Crystal record: CaCdSn2O6 (R3)

This crystal was built from CaSnO3 (R-3) by replacing 50% of the Ca by Cd in an ordered pattern.

How was it computed?
Structure relaxed by PBE in the program VASP. Also run on that structure: the hybrid HSEsol (VASP). Relaxed separately: the machine-learned potential SevenNet-0.

Computing times, on virtual CPUs of a shared server
Method | k-points | One run
PBE (VASP) | 5×5×5 | not given
r2SCAN+D3(BJ) (GPAW) | 5×5×5 | 4.9 min on 6 CPUs
HSEsol (VASP) | 3×3×3 | not given
SevenNet-0 | n/a | under 1 s on 1 CPU
One run is the wall time to compute the 10-atom cell from scratch, at fixed geometry with those k-points, plus any analysis of its bands, orbitals and charges, which differs between methods.

The HSEsol k-mesh misses a band edge, which was reached by a step of 0.08 eV along the PBE bands.

What does the calculation predict?
Property | Method and value
Band gap (eV) | PBE gives 1.76, HSEsol gives 3.15
Formation energy (eV/atom) | PBE gives −1.853, SevenNet-0 gives −1.898
Volume per atom (Å³) | PBE gives 13.76, SevenNet-0 gives 13.74
Mean static permittivity | PBE gives 12.5
Bulk modulus (GPa) | PBE gives 123, SevenNet-0 gives 128
Harmonic-mean electron mass (m_e) | PBE gives 0.250

In PBE the gap is indirect; the valence edge is mainly O p; the conduction edge is mainly Sn s, O s and Cd s.

What is known of its stability?
At 0 K, PBE finds no imaginary vibration at the zone centre. Its PBE energy of mixing from CaSnO3 and CdSnO3 in the R-3 structure is −6 meV/atom.

Where are the atoms?
The crystal is trigonal (R3). Its primitive cell in fractional coordinates:
a, b, c = 6.067, 6.067, 6.067 Å; α, β, γ = 54.49°, 54.49°, 54.49°
O 0.4427 0.0374 0.7888
O 0.0374 0.7888 0.4427
O 0.7888 0.4427 0.0374
O 0.5552 0.9612 0.209
O 0.209 0.5552 0.9612
O 0.9612 0.209 0.5552
Cd 0.3665 0.3665 0.3665
Ca 0.6383 0.6383 0.6383
Sn 0.155 0.155 0.155
Sn 0.846 0.846 0.846